Relaxed structures: TaMo3Se8

In TaMo3Se8, one Se atom in 16 (site 3 of 4) was replaced by P, S or Cl. All runs used one cell of 24 atoms, in which the atoms and the lattice relaxed.

TaMo3Se8 (Pmm2), relaxed in rVV10:
{"group": "Pmm2", "cell": {"a": 3.394, "b": 13.02, "c": 5.887}, "sites": [["Mo", "1a", 0, 0, 0.1666], ["Mo", "1c", 0.5, 0, 0.6666], ["Mo", "1d", 0.5, 0.5, 0.3341], ["Se", "2g", 0, 0.1284, 0.8333], ["Se", "2g", 0, 0.3706, 0.1698], ["Se", "2h", 0.5, 0.1284, 0.3334], ["Se", "2h", 0.5, 0.3688, 0.664], ["Ta", "1b", 0, 0.5, 0.8318]]}

TaMo3Se8 (Pmm2), relaxed in HSE06+D3(BJ):
{"group": "Pmm2", "cell": {"a": 3.274, "b": 12.386, "c": 5.676}, "sites": [["Mo", "1a", 0, 0, 0.1668], ["Mo", "1c", 0.5, 0, 0.6667], ["Mo", "1d", 0.5, 0.5, 0.3375], ["Se", "2g", 0, 0.1323, 0.8335], ["Se", "2g", 0, 0.3674, 0.1703], ["Se", "2h", 0.5, 0.1323, 0.3335], ["Se", "2h", 0.5, 0.3632, 0.6636], ["Ta", "1b", 0, 0.5, 0.8273]]}

P substituting for Se (site 3 of 4) in TaMo3Se8 (Pmm2), 1 in 16, relaxed in r2SCAN+D3(BJ):
24
Lattice="-6.6913 0 0 3.3457 -0.0053 5.7972 0 12.7229 -0.0115" pbc="T T T"
Se -3.347 11.059 0.944
Se 0.002 11.059 0.944
Se -3.333 1.601 0.968
Se -0.013 1.601 0.968
Ta -3.412 6.376 0.992
Ta 0.067 6.376 0.992
Se -5.019 4.643 1.936
Mo -5.019 12.686 1.931
Mo -1.673 12.68 1.916
Se -1.673 4.738 1.95
Se -1.673 8.015 1.955
Se -5.019 8.105 1.957
Se -1.673 1.6 3.846
Mo 1.673 6.361 3.805
P 1.673 11.243 3.845
Se 1.673 1.63 3.858
Mo -1.673 6.377 3.9
Se -1.673 11.054 3.851
Se -3.363 4.727 4.813
Se 0.017 4.727 4.813
Se -3.375 8.016 4.809
Se 0.03 8.016 4.809
Mo -3.36 12.685 4.804
Mo 0.015 12.685 4.804

P substituting for Se (site 3 of 4) in TaMo3Se8 (Pmm2), 1 in 16, relaxed in rVV10:
24
Lattice="-6.7945 0 0 3.3972 -0.0038 5.8906 0 12.868 -0.0083" pbc="T T T"
Se -3.385 1.636 0.987
Se -0.012 1.636 0.987
Ta -3.456 6.444 0.991
Ta 0.059 6.444 0.991
Se -3.399 11.175 0.967
Se 0.002 11.175 0.967
Se -5.096 4.693 1.969
Se -1.699 4.775 1.978
Se -1.699 8.115 1.982
Se -5.096 8.192 1.989
Mo -5.096 12.835 1.971
Mo -1.699 12.829 1.954
Se -1.699 1.636 3.912
Se 1.699 1.668 3.924
Mo 1.699 6.43 3.883
Se -1.699 11.172 3.921
P 1.699 11.374 3.915
Mo -1.699 6.445 3.962
Se -3.411 4.757 4.888
Se 0.013 4.757 4.888
Se -3.424 8.124 4.884
Se 0.027 8.124 4.884
Mo -3.413 12.835 4.889
Mo 0.016 12.835 4.889

P substituting for Se (site 3 of 4) in TaMo3Se8 (Pmm2), 1 in 16, relaxed in HSE06+D3(BJ):
24
Lattice="-6.5558 0 0 3.2779 -0.0117 5.6727 0 12.2048 -0.0257" pbc="T T T"
Se -3.267 1.604 0.942
Se -0.011 1.604 0.942
Se -3.278 10.552 0.901
Se 0.001 10.552 0.901
Ta -3.354 6.113 0.983
Ta 0.076 6.113 0.983
Se -4.917 4.355 1.887
Se -1.639 4.47 1.91
Se -1.639 7.753 1.921
Se -4.917 7.865 1.924
Mo -4.917 12.173 1.867
Mo -1.639 12.17 1.856
Mo 1.639 6.089 3.7
Se -1.639 10.541 3.749
P 1.639 10.696 3.738
Se -1.639 1.601 3.763
Se 1.639 1.62 3.77
Mo -1.639 6.11 3.815
Se -3.299 4.463 4.703
Se 0.021 4.463 4.703
Se -3.316 7.742 4.698
Se 0.038 7.742 4.698
Mo -3.292 12.168 4.679
Mo 0.014 12.168 4.679

S substituting for Se (site 3 of 4) in TaMo3Se8 (Pmm2), 1 in 16, relaxed in r2SCAN+D3(BJ):
24
Lattice="-6.6665 0 0 3.3333 -0.0023 5.7756 0 12.8862 -0.0051" pbc="T T T"
Se -3.334 1.616 0.96
Se 0.001 1.616 0.96
Ta -3.398 6.45 0.988
Ta 0.065 6.45 0.988
Se -3.333 11.222 0.955
Se 0 11.222 0.955
Se -5 4.714 1.93
Se -1.667 4.801 1.943
Se -1.667 8.094 1.944
Se -5 8.184 1.936
Mo -5 12.865 1.94
Mo -1.667 12.864 1.919
Se 1.667 1.653 3.848
Mo 1.667 6.446 3.789
Se -1.667 11.22 3.844
S 1.667 11.379 3.842
Se -1.667 1.616 3.852
Mo -1.667 6.449 3.883
Se -3.353 4.799 4.793
Se 0.02 4.799 4.793
Se -3.356 8.096 4.793
Se 0.023 8.096 4.793
Mo -3.352 12.863 4.795
Mo 0.019 12.863 4.795

S substituting for Se (site 3 of 4) in TaMo3Se8 (Pmm2), 1 in 16, relaxed in rVV10:
24
Lattice="-6.7689 0 0 3.3845 0.0001 5.8698 0 12.9936 0.0002" pbc="T T T"
Se -3.387 1.648 0.977
Se 0.002 1.648 0.977
Ta -3.391 6.503 0.986
Ta 0.006 6.503 0.986
Se -3.385 11.298 0.979
Se 0.001 11.298 0.979
Se -5.077 4.786 1.971
Se -1.692 4.794 1.973
Se -5.077 8.219 1.975
Se -1.692 8.208 1.973
Mo -5.077 12.972 1.981
Mo -1.692 12.972 1.957
Se -1.692 1.648 3.916
Se 1.692 1.69 3.913
Mo -1.692 6.503 3.915
Mo 1.692 6.501 3.906
Se -1.692 11.298 3.914
S 1.692 11.468 3.913
Se -3.385 4.812 4.873
Se 0.001 4.812 4.873
Se -3.389 8.193 4.872
Se 0.004 8.193 4.872
Mo -3.405 12.972 4.88
Mo 0.021 12.972 4.88

S substituting for Se (site 3 of 4) in TaMo3Se8 (Pmm2), 1 in 16, relaxed in HSE06+D3(BJ):
24
Lattice="-6.5338 0 0 3.2669 -0.0056 5.6539 0 12.3982 -0.0126" pbc="T T T"
Se -3.267 1.618 0.938
Se 0 1.618 0.938
Se -3.265 10.739 0.924
Se -0.002 10.739 0.924
Ta -3.338 6.204 0.979
Ta 0.071 6.204 0.979
Se -4.9 4.445 1.883
Se -1.633 4.548 1.907
Se -1.633 7.852 1.911
Se -4.9 7.958 1.893
Mo -4.9 12.378 1.886
Mo -1.633 12.379 1.87
Mo 1.633 6.196 3.687
S 1.633 10.888 3.749
Se -1.633 1.617 3.771
Se 1.633 1.647 3.766
Mo -1.633 6.2 3.8
Se -1.633 10.734 3.753
Se -3.291 4.554 4.686
Se 0.024 4.554 4.686
Se -3.296 7.843 4.686
Se 0.029 7.843 4.686
Mo -3.284 12.375 4.684
Mo 0.017 12.375 4.684

Cl substituting for Se (site 3 of 4) in TaMo3Se8 (Pmm2), 1 in 16, relaxed in r2SCAN+D3(BJ):
24
Lattice="-6.6742 0 0 3.3371 0.0006 5.7819 0 12.7171 0.0013" pbc="T T T"
Se -3.354 1.638 0.952
Se 0.016 1.638 0.952
Ta -3.338 6.363 0.969
Ta 0.001 6.363 0.969
Se -3.332 11.06 0.966
Se -0.005 11.06 0.966
Mo -1.669 0.001 1.926
Se -5.006 4.691 1.948
Se -1.669 4.69 1.948
Se -5.006 8.038 1.949
Se -1.669 8.035 1.949
Mo -5.006 12.7 1.916
Se -1.669 11.059 3.848
Se -1.669 1.64 3.871
Se 1.669 1.629 3.851
Mo -1.669 6.364 3.857
Mo 1.669 6.364 3.855
Cl 1.669 11.138 3.853
Se -3.337 4.71 4.803
Se 0 4.71 4.803
Se -3.338 8.019 4.803
Se 0.001 8.019 4.803
Mo -3.328 12.701 4.822
Mo -0.009 12.701 4.822

Cl substituting for Se (site 3 of 4) in TaMo3Se8 (Pmm2), 1 in 16, relaxed in rVV10:
24
Lattice="-6.7788 0 0 3.3894 0.0006 5.8731 0 12.8711 0.0013" pbc="T T T"
Se -3.406 1.67 0.966
Se 0.017 1.67 0.966
Ta -3.39 6.441 0.983
Ta 0.001 6.441 0.983
Se -3.385 11.179 0.98
Se -0.005 11.179 0.98
Mo -5.084 12.852 1.945
Mo -1.695 0 1.955
Se -5.084 4.737 1.98
Se -1.695 4.736 1.98
Se -5.084 8.148 1.981
Se -1.695 8.144 1.98
Se -1.695 1.672 3.931
Se 1.695 1.661 3.911
Mo -1.695 6.442 3.92
Mo 1.695 6.442 3.919
Se -1.695 11.178 3.908
Cl 1.695 11.262 3.913
Se -3.39 4.755 4.88
Se 0 4.755 4.88
Se -3.391 8.131 4.88
Se 0.001 8.131 4.88
Mo -3.38 12.853 4.897
Mo -0.01 12.853 4.897

Cl substituting for Se (site 3 of 4) in TaMo3Se8 (Pmm2), 1 in 16, relaxed in HSE06+D3(BJ):
24
Lattice="-6.5295 0 0 3.2648 0.0003 5.6567 0 12.2484 0.0007" pbc="T T T"
Se -3.281 1.644 0.931
Se 0.017 1.644 0.931
Ta -3.265 6.123 0.949
Ta 0 6.123 0.949
Se -3.259 10.592 0.944
Se -0.006 10.592 0.944
Mo -1.632 0.003 1.884
Se -4.897 4.443 1.91
Se -1.632 4.441 1.911
Se -4.897 7.805 1.913
Se -1.632 7.803 1.912
Mo -4.897 12.236 1.886
Se -1.632 1.647 3.787
Se 1.632 1.647 3.767
Mo -1.632 6.122 3.772
Mo 1.632 6.121 3.771
Se -1.632 10.59 3.763
Cl 1.632 10.689 3.769
Se -3.265 4.469 4.695
Se 0 4.469 4.695
Se -3.267 7.778 4.693
Se 0.002 7.778 4.693
Mo -3.266 12.237 4.71
Mo 0.001 12.237 4.71
